Relaxed structures: SiGe

Films of SiGe with (001) faces were cut to different thicknesses. Hydrogen caps every broken bond. Indices refer to the conventional cell of the ordered crystal (Pnma). On the hexagonal axes of the simpler crystal in which Si and Ge aren't told apart, (001) is of the type {10-10}. The in-plane lattice was held at the bulk's, and all atoms relaxed.

The (001) surface of SiGe (Pnma), 3.4 Å film, hydrogen-capped, relaxed in PBE (GPAW):
8
Lattice="6.5267 0 0 0 3.948 0 0 0 17.1229" pbc="T T F"
H 0.047 0.987 6.531
H 3.164 0.987 6.621
Si 3.659 0.987 8.042
Ge 6.071 0.987 8.012
Ge 0.456 2.961 9.111
Si 2.868 2.961 9.081
H 3.362 2.961 10.502
H 6.48 2.961 10.592

The (001) surface of SiGe (Pnma), 6.8 Å film, hydrogen-capped, relaxed in PBE (GPAW):
12
Lattice="6.5267 0 0 0 3.948 0 0 0 20.5449" pbc="T T F"
H 0.059 0.987 6.543
H 3.174 0.987 6.608
Si 3.652 0.987 8.037
Ge 6.074 0.987 8.024
Si 2.879 2.961 9.107
Ge 0.447 2.961 9.168
Ge 3.71 2.961 11.377
Si 6.143 2.961 11.438
Si 0.388 0.987 12.508
Ge 2.811 0.987 12.52
H 6.438 0.987 13.937
H 3.323 0.987 14.001

The (001) surface of SiGe (Pnma), 10.3 Å film, hydrogen-capped, relaxed in PBE (GPAW):
16
Lattice="6.5267 0 0 0 3.948 0 0 0 23.9668" pbc="T T F"
H 0.05 0.987 6.532
H 3.166 0.987 6.618
Si 3.652 0.987 8.044
Ge 6.074 0.987 8.017
Si 2.877 2.961 9.114
Ge 0.446 2.961 9.161
Ge 3.706 2.961 11.391
Si 6.149 2.961 11.436
Si 0.378 0.987 12.531
Ge 2.821 0.987 12.576
Ge 6.081 0.987 14.806
Si 3.649 0.987 14.852
Si 2.875 2.961 15.922
Ge 0.453 2.961 15.95
H 3.361 2.961 17.349
H 6.477 2.961 17.435
